Monoclinic Nb3Si5C4Ge4 from first principles

This crystal was built from Sn3Si5C4Ge4 (Pm; itself made from SiC by substitution) by replacing Sn by Nb.

PBEsol: plane-wave DFT (VASP), gave the structure
PET-OMat-S: machine-learned potential, relaxed for itself

Computing times, on virtual CPUs of a shared server
Method | k-points | One run
PBEsol (VASP) | 6×10×2 | 4 min on 4 CPUs
TPSS (VASP) | 6×10×2 | 8.5 min on 8 CPUs
PET-OMat-S | n/a | under 1 s on 1 CPU
One run is the wall time to compute the 16-atom cell from scratch, at fixed geometry with those k-points, plus any analysis of its bands, orbitals and charges, which differs between methods.

An atom moved by 1.3 Å as the cell relaxed, so its bonds may not be those that it was built with. The cell's proportions changed by 26% as it relaxed. A machine-learned potential finds that this structure, once disturbed, distorts and gains at least 37 meV per atom. The density of states is a broadened average over interpolated bands, and can be 20% or more from the value at the Fermi level itself. The formation energy's elemental references include diamond-cubic C.

Monoclinic, Pm (No. 6), with a = 5.142 Å, b = 3.021 Å, c = 14.171 Å, β = 94.7°
C 1b (0.350, 1/2, 0.7865), 1a (0.364, 0, 0.2451), 1a (0.852, 0, 0.7845), 1b (0.864, 1/2, 0.2334)
Si 1b (0.034, 1/2, 0.8556), 1a (0.026, 0, 0.1950), 1b (0.861, 1/2, 0.3690), 1b (0.654, 1/2, 0.7126), 1b (0.514, 1/2, 0.2027)
Ge 1a (0.703, 0, 0.5674), 1a (0.996, 0, 0.0145), 1b (0.206, 1/2, 0.5324), 1b (0.459, 1/2, 0.0329)
Nb 1a (0.410, 0, 0.4014), 1a (0.170, 0, 0.6866), 1a (0.537, 0, 0.8844)

At 0 K, PET-OMat-S finds it unstable, with imaginary vibration at the zone centre (down to 27i cm⁻¹). In PBEsol it is unstable against its elements.

Method | Formation energy (eV/atom) | Volume per atom (Å³) | Density of states within 0.4 eV of E_F (states/eV per atom)
PBEsol | 0.084 | 13.71 | 0.34
PET-OMat-S | 0.168 | 14.23 | n/a

It has no band gap in PBEsol.